Crystal record: Ag3HfRh8 (P3m1)

This crystal was derived from Mg3HfCo8 (P3m1) by replacing Co by Rh, then replacing Mg by Cd, then replacing Cd by Ag.

How was it computed?
The geometry is from r2SCAN (500 eV cutoff) under symmetry constraints. Values from the hybrid HSE06 and PBEsol follow a separate relaxation.

Computing times, on virtual CPUs of a shared AMD EPYC server
Method | k-points | One run
r2SCAN | 7×7×4 | 2.4 min on 1 CPU
PBEsol | 7×7×4 | 90 s on 1 CPU
r2SCAN+SOC | 7×7×4 | 2.9 min on 2 CPUs
HSE06 | 7×7×4 | 76 s on 8 CPUs
One run is the wall time to compute the 12-atom cell from scratch, at fixed geometry with those k-points, plus any analysis of its bands, orbitals and charges, which differs between methods.

HSE06 tends to make a metal's bands too wide and its moments too large, so a GGA is often nearer to measurement. The density of states is a broadened average over interpolated bands, and can be 20% or more from the value at the Fermi level itself.

Where are the atoms?
data_Ag3HfRh8
_symmetry_space_group_name_H-M 'P3m1'
_symmetry_Int_Tables_number 156
_cell_length_a 5.108
_cell_length_b 5.108
_cell_length_c 8.318
_cell_angle_alpha 90
_cell_angle_beta 90
_cell_angle_gamma 120
loop_
_atom_site_label
_atom_site_fract_x
_atom_site_fract_y
_atom_site_fract_z
Ag1 0 0 0.9988
Ag2 0 0 0.3621
Ag3 0.3333 0.6667 0.4869
Rh1 0.6667 0.3333 0.4329
Rh2 0.6667 0.3333 0.9322
Rh3 0.0078 0.5039 0.178
Rh4 0.3248 0.1624 0.6809
Hf1 0.3333 0.6667 0.858

What does the calculation predict?
Formation energy (eV/atom): r2SCAN gives −0.045, HSE06 gives −0.100, PBEsol gives −0.002
Volume per atom (Å³): r2SCAN gives 15.66, HSE06 gives 15.55, PBEsol gives 15.36
Bulk modulus (GPa): PBEsol gives 211
Density of states within 0.4 eV of E_F (states/eV per atom): r2SCAN gives 0.93, HSE06 gives 0.55, PBEsol gives 1.02
Shear modulus (GPa): PBEsol gives 60

It has no band gap in r2SCAN, and the states at the Fermi level are mainly Rh d. It has none in HSE06 either.

What is known of its stability?
At 0 K, PBEsol finds it unstable, with imaginary vibration at the zone centre (down to 66i cm⁻¹).